Crystal record: Zr3AlB (Pm-3m)

This crystal was derived from Zr3AlC (Pm-3m) by replacing C by B.

Method
r2SCAN: meta-GGA DFT (VASP), gave the structure
PBEsol: plane-wave DFT (GPAW), relaxed for itself
PET-OMat-S: machine-learned potential, relaxed for itself
OFR2: meta-GGA DFT (VASP), relaxed for itself

Computing times, on virtual CPUs of a shared Intel Xeon server
Method | k-points | One run
r2SCAN (VASP) | 8×8×8 | not given
r2SCAN (GPAW) | 8×8×8 | 1.9 min on 2 CPUs
PBEsol (GPAW) | 8×8×8 | 64 s on 2 CPUs
OFR2 (VASP) | 8×8×8 | not given
PET-OMat-S | n/a | under 1 s on 1 CPU
One run is the wall time to compute the 5-atom cell from scratch, at fixed geometry with those k-points, plus any analysis of its bands, orbitals and charges, which differs between methods.

OFR2 is an orbital-free form of r2SCAN, made for metals, which takes the density's Laplacian in place of the kinetic energy density. The density of states is a broadened average over interpolated bands, and can be 20% or more from the value at the Fermi level itself.

Structure
data_Zr3AlB
_symmetry_space_group_name_H-M 'Pm-3m'
_symmetry_Int_Tables_number 221
_cell_length_a 4.612
_cell_length_b 4.612
_cell_length_c 4.612
_cell_angle_alpha 90
_cell_angle_beta 90
_cell_angle_gamma 90
loop_
_atom_site_label
_atom_site_fract_x
_atom_site_fract_y
_atom_site_fract_z
B1 0.5 0.5 0.5
Al1 0 0 0
Zr1 0 0.5 0.5

Properties
Method | Formation energy (eV/atom) | Volume per atom (Å³) | Bulk modulus (GPa) | Density of states within 0.4 eV of E_F (states/eV per atom)
r2SCAN | −0.431 | 19.63 | n/a | 0.49
PBEsol | −0.374 | 19.10 | n/a | 0.56
PET-OMat-S | −0.375 | 19.64 | 115 | n/a
OFR2 | n/a | 19.32 | n/a | 0.53

It has no band gap in r2SCAN, and the states at the Fermi level are mainly Zr d.

Stability
At 0 K, PET-OMat-S finds a vibration that is very soft or unstable.